Tetragonal Mn3IrO from first principles

Mn3IrO was derived from Mn3IrN (Pm-3m) by replacing N by O.

Structure relaxed by PBE in the program VASP. Also run on that structure: r2SCAN (VASP).

Computing times, on virtual CPUs of a shared server
Method | k-points | One run
PBE (VASP) | 8×8×4 | 3.3 min on 4 CPUs
r2SCAN (VASP) | 8×8×4 | 6.8 min on 4 CPUs
One run is the wall time to compute the 10-atom cell from scratch, at fixed geometry with those k-points, plus any analysis of its bands, orbitals and charges, which differs between methods.

The density of states is a broadened average over interpolated bands, and can be 20% or more from the value at the Fermi level itself. The formation energy's elemental references include antiferromagnetic fcc Mn. Bulk Mn3IrO was computed with one antiparallel order, which can lower its symmetry. At its relaxed geometry under PBE, the parallel order ends about 260 meV per magnetic atom higher, and no other order was tried.

data_Mn3IrO
_symmetry_space_group_name_H-M 'P-4m2'
_symmetry_Int_Tables_number 115
_cell_length_a 3.877
_cell_length_b 3.877
_cell_length_c 8.16
_cell_angle_alpha 90
_cell_angle_beta 90
_cell_angle_gamma 90
loop_
_atom_site_label
_atom_site_fract_x
_atom_site_fract_y
_atom_site_fract_z
O1 0.5 0.5 0.2328
Mn1 0 0.5 0.2685
Mn2 0.5 0.5 0
Mn3 0.5 0 0.2318
Ir1 0 0 0
Mn4 0.5 0.5 0.5
Ir2 0 0 0.5

Property | Method and value
Formation energy (eV/atom) | PBE gives −0.478
Spin moment per atom (μB) | PBE gives 0.10, r2SCAN gives 0.09
Volume per atom (Å³) | PBE gives 12.27
Density of states within 0.4 eV of E_F (states/eV per atom) | PBE gives 0.64, r2SCAN gives 0.43

It has no band gap in PBE, and the states at the Fermi level are mainly Mn d and Ir d.